Relaxed structures: LuYN2

In LuYN2 at 5 GPa, every Lu atom was replaced by Sc, La or Eu. Each began in the structure of LuYN2, and the atoms and the lattice relaxed at 5 GPa within its symmetry.

LuYN2 (P-6m2), at 5 GPa, relaxed in PBEsol:
{"group": "P-6m2", "cell": {"a": 3.889, "c": 4.745}, "sites": [["Lu", "1c", "1/3", "2/3", 0], ["N", "1a", 0, 0, 0], ["N", "1d", "1/3", "2/3", 0.5], ["Y", "1b", 0, 0, 0.5]]}

ScYN2 (P-6m2), at 5 GPa, relaxed in PBEsol:
{"group": "P-6m2", "cell": {"a": 3.814, "c": 4.636}, "sites": [["N", "1a", 0, 0, 0], ["N", "1d", "1/3", "2/3", 0.5], ["Sc", "1c", "1/3", "2/3", 0], ["Y", "1b", 0, 0, 0.5]]}

LaYN2 (P-6m2), at 5 GPa, relaxed in PBEsol:
{"group": "P-6m2", "cell": {"a": 4.084, "c": 5.054}, "sites": [["La", "1c", "1/3", "2/3", 0], ["N", "1a", 0, 0, 0], ["N", "1d", "1/3", "2/3", 0.5], ["Y", "1b", 0, 0, 0.5]]}

EuYN2 (P-6m2), at 5 GPa, spin-polarized, relaxed in PBEsol:
{"group": "P-6m2", "cell": {"a": 3.974, "c": 4.88}, "sites": [["Eu", "1c", "1/3", "2/3", 0], ["N", "1a", 0, 0, 0], ["N", "1d", "1/3", "2/3", 0.5], ["Y", "1b", 0, 0, 0.5]]}
